Trigonal Ag2AlInO4 from first principles

Ag2AlInO4 was built from AgInO2 (P63/mmc) by replacing 50% of the In by Al in an ordered pattern.

How was it computed?
Structure relaxed by PBEsol in the program VASP. Also run on that structure: the hybrid HSEsol (VASP) and r2SCAN (VASP). Relaxed separately: the machine-learned potential MACE-MPA-0.

Computing times, on virtual CPUs of a shared server
Method | k-points | One run
PBEsol (VASP) | 4×4×2 | 5.2 min on 1 CPU
r2SCAN (VASP) | 4×4×2 | 5 min on 4 CPUs
HSEsol (VASP) | 2×2×1 | 11 min on 2 CPUs
MACE-MPA-0 | n/a | 1.6 s on 1 CPU
One run is the wall time to compute the 24-atom cell from scratch, at fixed geometry with those k-points, plus any analysis of its bands, orbitals and charges, which differs between methods.

The HSEsol k-mesh misses a band edge, which was reached by a step of 0.10 eV along the PBEsol bands.

Where are the atoms?
Trigonal, P-31m (No. 162), with a = 5.333 Å, c = 12.341 Å
O 6k (0, 0.2999, 0.4139), 6k (0, 0.3659, 0.0791)
Ag 6k (0, 0.3311, 0.2466)
Al 2c (1/3, 2/3, 0), 1b (0, 0, 1/2)
In 1a (0, 0, 0), 2d (1/3, 2/3, 1/2)

Al has 6 O at 1.92 to 1.96 Å; In has 6 O at 2.15 to 2.18 Å.

What does the calculation predict?
Property | Method and value
Band gap (eV) | PBEsol gives 0.91, HSEsol gives 2.24, r2SCAN gives 1.36
Formation energy (eV/atom) | PBEsol gives −1.547, MACE-MPA-0 gives −1.608
Volume per atom (Å³) | PBEsol gives 12.67, MACE-MPA-0 gives 13.26
Bulk modulus (GPa) | MACE-MPA-0 gives 132
Harmonic-mean electron mass (m_e) | PBEsol gives 0.380

In PBEsol the gap is indirect; the valence edge is mainly Ag d and O p; the conduction edge is mainly Ag d and O s.

What is known of its stability?
At 0 K, MACE-MPA-0 finds no imaginary vibration at the zone centre. Its PBEsol energy of mixing from AgInO2 and AgAlO2 in the P63/mmc structure is +37 meV/atom.